AlGa3N2PSb (Imm2)

This crystal was derived from In4N2PSb (Amm2; itself made from InP by substitution) by replacing In by Ga, then replacing 25% of the Ga by Al in an ordered pattern.

How was it computed?
We optimised the atoms and lattice with plane-wave r2SCAN in VASP, keeping the symmetry. For comparison we relaxed it with PBEsol (VASP) and the machine-learned potential PET-OMat-S.

Computing times, on virtual CPUs of a shared Intel Xeon server
Method | k-points | One run
r2SCAN (VASP) | 6×6×6 | 3.8 min on 12 CPUs
PBEsol (VASP) | 6×6×6 | 3.2 min on 6 CPUs
HSE06 (VASP) | 6×6×6 | 2.7 h on 16 CPUs
PET-OMat-S | n/a | under 1 s on 1 CPU
One run is the wall time to compute the 16-atom cell from scratch, at fixed geometry with those k-points, plus any analysis of its bands, orbitals and charges, which differs between methods. HSE06 (VASP) takes its exact exchange from every second k-point along each axis.

The formation energy's elemental references include orthorhombic P. The density of states is a broadened average over interpolated bands, and can be 20% or more from the value at the Fermi level itself.

Where are the atoms?
data_AlGa3N2PSb
_symmetry_space_group_name_H-M 'Imm2'
_symmetry_Int_Tables_number 44
_cell_length_a 7.098
_cell_length_b 7.311
_cell_length_c 10.45
_cell_angle_alpha 90
_cell_angle_beta 90
_cell_angle_gamma 90
loop_
_atom_site_label
_atom_site_fract_x
_atom_site_fract_y
_atom_site_fract_z
N1 0 0.2596 0.6276
N2 0 0.2546 0.1284
P1 0.2544 0 0.8744
Ga1 0.2503 0.2334 0.029
Ga2 0 0 0.2092
Al1 0.5 0 0.199
Ga3 0 0 0.7326
Al2 0 0.5 0.2219
Sb1 0.2557 0 0.3803

What is known of its stability?
At 0 K, PET-OMat-S finds no imaginary vibration at the zone centre. Its r2SCAN energy of mixing from Ga4N2PSb and Al4N2PSb in the Amm2 structure is +5 meV/atom.

What does the calculation predict?
Property | Method and value
Formation energy (eV/atom) | r2SCAN gives −0.202, PBEsol gives −0.154, PET-OMat-S gives −0.134
Volume per atom (Å³) | r2SCAN gives 16.95, PBEsol gives 16.78, PET-OMat-S gives 17.47
Bulk modulus (GPa) | PET-OMat-S gives 85
Density of states within 0.4 eV of E_F (states/eV per atom) | r2SCAN gives 0.13, PBEsol gives 0.16

It has no band gap in r2SCAN. It has none in HSE06 either.